Relaxed structures: Ru2CuAl3

One point defect at a time was put into Ru2CuAl3: Al vacancy (8-fold site); C interstitial; B interstitial. The perfect cell has 24 atoms. Its lattice was held, and the atoms relaxed.

Ru2CuAl3 (P4/nmm), relaxed in PBEsol:
{"group": "P4/nmm", "origin": 2, "cell": {"a": 4.232, "c": 8.743}, "sites": [["Al", "2b", 0.25, 0.75, 0.5], ["Al", "4f", 0.25, 0.75, 0.1608], ["Cu", "2c", 0.25, 0.25, 0.3332], ["Ru", "2c", 0.25, 0.25, 0.0017], ["Ru", "2c", 0.25, 0.25, 0.6618]]}

A neutral Al vacancy (8-fold site) in Ru2CuAl3 (P4/nmm), 24-atom cell, relaxed in r2SCAN:
{"group": "I-42m", "cell": {"a": 5.995, "c": 17.52}, "sites": [["Al", "2b", 0, 0, 0.5], ["Al", "4c", 0, 0.5, 0], ["Al", "4e", 0, 0, 0.1703], ["Al", "4e", 0, 0, 0.3344], ["Al", "8h", 0, 0.5, 0.1688], ["Cu", "8i", 0.243, 0.243, 0.0817], ["Ru", "8i", 0.2421, 0.2421, 0.9217], ["Ru", "8i", 0.2496, 0.2496, 0.2498]]}

A neutral Al vacancy (8-fold site) in Ru2CuAl3 (P4/nmm), 24-atom cell, relaxed in PBEsol:
{"group": "I-42m", "cell": {"a": 5.986, "c": 17.486}, "sites": [["Al", "2b", 0, 0, 0.5], ["Al", "4c", 0, 0.5, 0], ["Al", "4e", 0, 0, 0.1699], ["Al", "4e", 0, 0, 0.3349], ["Al", "8h", 0, 0.5, 0.1684], ["Cu", "8i", 0.2419, 0.2419, 0.0813], ["Ru", "8i", 0.2414, 0.2414, 0.9217], ["Ru", "8i", 0.2495, 0.2495, 0.2499]]}

A neutral C interstitial in Ru2CuAl3 (P4/nmm), 24-atom cell, relaxed in r2SCAN:
25
Lattice="-4.2393 4.2393 0 -4.2393 -4.2393 0 4.2393 0 8.7599" pbc="T T T"
Ru -2.127 -0.008 0.048
Ru -4.216 -2.096 0.069
Al -1.922 -2.352 1.433
Al 0.034 -0.024 1.429
Al -4.471 0.198 1.433
Al -2.143 2.154 1.429
C -3.167 -1.047 1.629
Cu -4.283 -2.163 2.953
Ru -6.401 -0.042 3.038
Ru -2.071 0.049 2.969
Cu -4.206 2.153 2.989
Al -2.092 -2.121 4.411
Al -4.241 0.028 4.411
Al -0.019 -0.01 4.438
Al -2.13 2.101 4.438
Ru 0.003 -2.117 5.849
Ru 0.016 2.136 5.791
Cu -2.128 -0.008 5.861
Cu 2.114 -0.006 5.876
Al -2.099 -2.147 7.343
Al -4.267 0.021 7.343
Al 0.002 0.014 7.34
Al -2.105 2.122 7.34
Ru -2.143 -0.023 8.701
Ru 0.019 2.139 8.733

A neutral C interstitial in Ru2CuAl3 (P4/nmm), 24-atom cell, relaxed in PBEsol:
25
Lattice="-4.2325 4.2325 0 -4.2325 -4.2325 0 4.2325 0 8.7428" pbc="T T T"
Ru -4.206 -2.089 0.077
Ru -2.125 -0.009 0.052
Al -1.907 -2.349 1.439
Al 0.032 -0.023 1.433
Al -4.465 0.209 1.439
Al -2.139 2.148 1.433
C -3.165 -1.049 1.608
Cu -4.271 -2.155 2.945
Ru -6.396 -0.048 3.034
Ru -2.08 0.036 2.953
Cu -4.193 2.156 2.994
Al -2.09 -2.121 4.398
Al -4.237 0.027 4.398
Al -0.026 -0.002 4.429
Al -2.119 2.09 4.429
Ru 0.005 -2.111 5.84
Cu -2.129 -0.012 5.847
Ru 0.02 2.136 5.785
Cu 2.107 -0.009 5.861
Al -2.091 -2.145 7.324
Al -4.261 0.025 7.324
Al 0.001 0.014 7.324
Al -2.102 2.117 7.324
Ru -2.142 -0.026 8.684
Ru 0.023 2.139 8.709

A neutral B interstitial in Ru2CuAl3 (P4/nmm), 24-atom cell, relaxed in r2SCAN:
25
Lattice="-4.2393 4.2393 0 -4.2393 -4.2393 0 4.2393 0 8.7599" pbc="T T T"
Ru -2.072 0.048 0.003
Ru -4.144 -2.024 0.261
Al -1.8 -2.198 1.317
Al -4.317 0.32 1.317
Al 0.042 -0.048 1.416
Al -2.168 2.162 1.416
B -3.37 -1.25 2.063
Ru -2.116 0.003 2.928
Ru -6.37 -0.011 2.965
Cu -4.217 2.142 3.02
Cu -4.516 -2.397 3.058
Al -2.166 -2.123 4.342
Al -4.242 -0.046 4.342
Al 0.029 -0.069 4.462
Al -2.189 2.149 4.462
Cu -2.126 -0.007 5.833
Ru -0.015 2.104 5.777
Ru -0.023 -2.143 5.855
Cu 2.155 0.035 5.851
Al -2.053 -2.109 7.322
Al 0.038 -0.024 7.326
Al -4.229 0.066 7.322
Al -2.144 2.158 7.326
Ru 0.072 2.191 8.613
Ru -2.102 0.018 8.698

A neutral B interstitial in Ru2CuAl3 (P4/nmm), 24-atom cell, relaxed in PBEsol:
25
Lattice="-4.2325 4.2325 0 -4.2325 -4.2325 0 4.2325 0 8.7428" pbc="T T T"
Ru -2.068 0.048 0.003
Ru -4.136 -2.02 0.259
Al -1.795 -2.192 1.318
Al -4.308 0.321 1.318
Al 0.044 -0.046 1.415
Al -2.162 2.16 1.415
B -3.37 -1.253 2.063
Ru -2.108 0.008 2.922
Ru -6.36 -0.012 2.958
Cu -4.209 2.14 3.022
Cu -4.515 -2.398 3.059
Al -2.169 -2.117 4.327
Al -4.233 -0.053 4.327
Al 0.029 -0.069 4.457
Al -2.185 2.145 4.457
Ru -0.027 -2.143 5.838
Cu -2.124 -0.007 5.821
Cu 2.156 0.039 5.836
Ru -0.015 2.101 5.771
Al -2.048 -2.105 7.304
Al 0.038 -0.026 7.31
Al -4.221 0.068 7.304
Al -2.142 2.154 7.31
Ru 0.073 2.189 8.59
Ru -2.1 0.016 8.681
